Relaxed structures: C6H6N2O2S

In C6H6N2O2S, every S atom was replaced by Se or Te. Each began in the structure of C6H6N2O2S, and the atoms and the lattice relaxed within its symmetry.

C6H6N2O2S (P-1), relaxed in r2SCAN+D3(BJ):
{"group": "P-1", "cell": {"a": 4.872, "b": 5.635, "c": 12.727, "alpha": 86.67, "beta": 86.03, "gamma": 83.77}, "sites": [["C", "2i", 0.2682, 0.1583, 0.787], ["C", "2i", 0.2888, 0.3642, 0.1759], ["C", "2i", 0.4124, 0.5185, 0.6881], ["C", "2i", 0.4469, 0.2699, 0.8403], ["C", "2i", 0.4598, 0.7079, 0.6066], ["C", "2i", 0.4672, 0.5224, 0.2156], ["H", "2i", 0.0624, 0.7311, 0.5601], ["H", "2i", 0.077, 0.6745, 0.9998], ["H", "2i", 0.1717, 0.9996, 0.8129], ["H", "2i", 0.2588, 0.1968, 0.2196], ["H", "2i", 0.2868, 0.9073, 0.4864], ["H", "2i", 0.489, 0.7913, 0.0823], ["N", "2i", 0.1695, 0.4209, 0.0901], ["N", "2i", 0.2589, 0.7696, 0.5406], ["O", "2i", 0.0152, 0.2455, 0.0615], ["O", "2i", 0.3196, 0.1973, 0.4009], ["S", "2i", 0.2, 0.3024, 0.6688]]}

C6H6N2O2S (P-1), relaxed in rVV10:
{"group": "P-1", "cell": {"a": 4.894, "b": 5.643, "c": 12.771, "alpha": 86.67, "beta": 85.6, "gamma": 83.78}, "sites": [["C", "2i", 0.2669, 0.1545, 0.788], ["C", "2i", 0.2898, 0.3653, 0.1763], ["C", "2i", 0.413, 0.5162, 0.6878], ["C", "2i", 0.4459, 0.2671, 0.8406], ["C", "2i", 0.4602, 0.7064, 0.6061], ["C", "2i", 0.4675, 0.5246, 0.2158], ["H", "2i", 0.0604, 0.7319, 0.5607], ["H", "2i", 0.0769, 0.677, 0], ["H", "2i", 0.1691, 0.9959, 0.8149], ["H", "2i", 0.2607, 0.1965, 0.2199], ["H", "2i", 0.287, 0.9091, 0.4861], ["H", "2i", 0.4905, 0.7934, 0.0817], ["N", "2i", 0.1703, 0.4222, 0.0903], ["N", "2i", 0.2588, 0.7695, 0.5404], ["O", "2i", 0.016, 0.2424, 0.0617], ["O", "2i", 0.3175, 0.1972, 0.4019], ["S", "2i", 0.1986, 0.2985, 0.669]]}

C6H6N2O2S (P-1), relaxed in r2SCAN+rVV10:
{"group": "P-1", "cell": {"a": 4.855, "b": 5.603, "c": 12.682, "alpha": 87.17, "beta": 85.86, "gamma": 83.48}, "sites": [["C", "2i", 0.2669, 0.1581, 0.7868], ["C", "2i", 0.2887, 0.3628, 0.1757], ["C", "2i", 0.4113, 0.5189, 0.688], ["C", "2i", 0.4462, 0.2705, 0.8403], ["C", "2i", 0.4594, 0.7078, 0.6063], ["C", "2i", 0.468, 0.5216, 0.2156], ["H", "2i", 0.0613, 0.7302, 0.5591], ["H", "2i", 0.0782, 0.6751, 0.0006], ["H", "2i", 0.1703, 0.9988, 0.8128], ["H", "2i", 0.2581, 0.1949, 0.2192], ["H", "2i", 0.2873, 0.9062, 0.4855], ["H", "2i", 0.4893, 0.7905, 0.0822], ["N", "2i", 0.1692, 0.4199, 0.0898], ["N", "2i", 0.2591, 0.7682, 0.5396], ["O", "2i", 0.014, 0.2442, 0.0608], ["O", "2i", 0.3198, 0.1966, 0.4007], ["S", "2i", 0.1984, 0.302, 0.6685]]}

C6H6N2O2Se (P-1), relaxed in rVV10:
{"group": "P-1", "cell": {"a": 4.906, "b": 5.805, "c": 12.889, "alpha": 85.23, "beta": 85.89, "gamma": 83.89}, "sites": [["C", "2i", 0.2776, 0.1541, 0.7995], ["C", "2i", 0.2923, 0.3622, 0.1752], ["C", "2i", 0.415, 0.5245, 0.6899], ["C", "2i", 0.4518, 0.2773, 0.8456], ["C", "2i", 0.4631, 0.7107, 0.608], ["C", "2i", 0.4687, 0.5178, 0.2139], ["H", "2i", 0.0625, 0.7411, 0.5638], ["H", "2i", 0.0758, 0.6715, 0], ["H", "2i", 0.1891, 0.9978, 0.832], ["H", "2i", 0.2649, 0.1958, 0.2188], ["H", "2i", 0.2893, 0.9116, 0.4875], ["H", "2i", 0.4796, 0.774, 0.0767], ["N", "2i", 0.1709, 0.4208, 0.0898], ["N", "2i", 0.2608, 0.7751, 0.5424], ["O", "2i", 0.0167, 0.2472, 0.0617], ["O", "2i", 0.3138, 0.1965, 0.4016], ["Se", "2i", 0.1871, 0.2913, 0.668]]}

C6H6N2O2Se (P-1), relaxed in r2SCAN+rVV10:
{"group": "P-1", "cell": {"a": 4.869, "b": 5.757, "c": 12.805, "alpha": 85.72, "beta": 86.19, "gamma": 83.58}, "sites": [["C", "2i", 0.2758, 0.1595, 0.7984], ["C", "2i", 0.291, 0.3591, 0.1746], ["C", "2i", 0.4131, 0.5275, 0.6903], ["C", "2i", 0.4507, 0.2818, 0.8455], ["C", "2i", 0.4629, 0.7121, 0.6081], ["C", "2i", 0.4695, 0.514, 0.2134], ["H", "2i", 0.0643, 0.7401, 0.5621], ["H", "2i", 0.0777, 0.6693, 0.0007], ["H", "2i", 0.1879, 0.0029, 0.8302], ["H", "2i", 0.2619, 0.1934, 0.218], ["H", "2i", 0.2905, 0.9093, 0.4869], ["H", "2i", 0.4803, 0.7701, 0.0766], ["N", "2i", 0.1695, 0.4184, 0.0893], ["N", "2i", 0.262, 0.7741, 0.5416], ["O", "2i", 0.0139, 0.2491, 0.0607], ["O", "2i", 0.3151, 0.1965, 0.4003], ["Se", "2i", 0.187, 0.2965, 0.6681]]}

C6H6N2O2Te (P-1), relaxed in rVV10:
{"group": "P-1", "cell": {"a": 4.906, "b": 6.134, "c": 13.148, "alpha": 81.36, "beta": 85.96, "gamma": 84.25}, "sites": [["C", "2i", 0.2947, 0.155, 0.8184], ["C", "2i", 0.3033, 0.359, 0.1724], ["C", "2i", 0.41, 0.5365, 0.6961], ["C", "2i", 0.4573, 0.2892, 0.8558], ["C", "2i", 0.4598, 0.721, 0.6138], ["C", "2i", 0.4758, 0.5092, 0.208], ["H", "2i", 0.0573, 0.7582, 0.5713], ["H", "2i", 0.0715, 0.6637, 0.9978], ["H", "2i", 0.2227, 0.0017, 0.8588], ["H", "2i", 0.2838, 0.195, 0.2165], ["H", "2i", 0.2865, 0.923, 0.4923], ["H", "2i", 0.4699, 0.7525, 0.0667], ["N", "2i", 0.1735, 0.4207, 0.0892], ["N", "2i", 0.2557, 0.7912, 0.5493], ["O", "2i", 0.0216, 0.2554, 0.0641], ["O", "2i", 0.3148, 0.1919, 0.3982], ["Te", "2i", 0.1752, 0.2841, 0.6719]]}

C6H6N2O2Te (P-1), relaxed in r2SCAN+rVV10:
{"group": "P-1", "cell": {"a": 4.878, "b": 6.14, "c": 13.014, "alpha": 81.61, "beta": 86.07, "gamma": 84.35}, "sites": [["C", "2i", 0.2949, 0.1604, 0.8171], ["C", "2i", 0.3017, 0.3576, 0.172], ["C", "2i", 0.4083, 0.5392, 0.6961], ["C", "2i", 0.4578, 0.2932, 0.8555], ["C", "2i", 0.4591, 0.7228, 0.6137], ["C", "2i", 0.476, 0.5063, 0.2079], ["H", "2i", 0.0584, 0.758, 0.5706], ["H", "2i", 0.0746, 0.66, 0.9981], ["H", "2i", 0.2247, 0.0072, 0.8571], ["H", "2i", 0.281, 0.1948, 0.2161], ["H", "2i", 0.2866, 0.9218, 0.4922], ["H", "2i", 0.4686, 0.7495, 0.0667], ["N", "2i", 0.171, 0.4198, 0.0891], ["N", "2i", 0.256, 0.7911, 0.5487], ["O", "2i", 0.0174, 0.2596, 0.0638], ["O", "2i", 0.3166, 0.1916, 0.3977], ["Te", "2i", 0.1771, 0.2897, 0.6713]]}
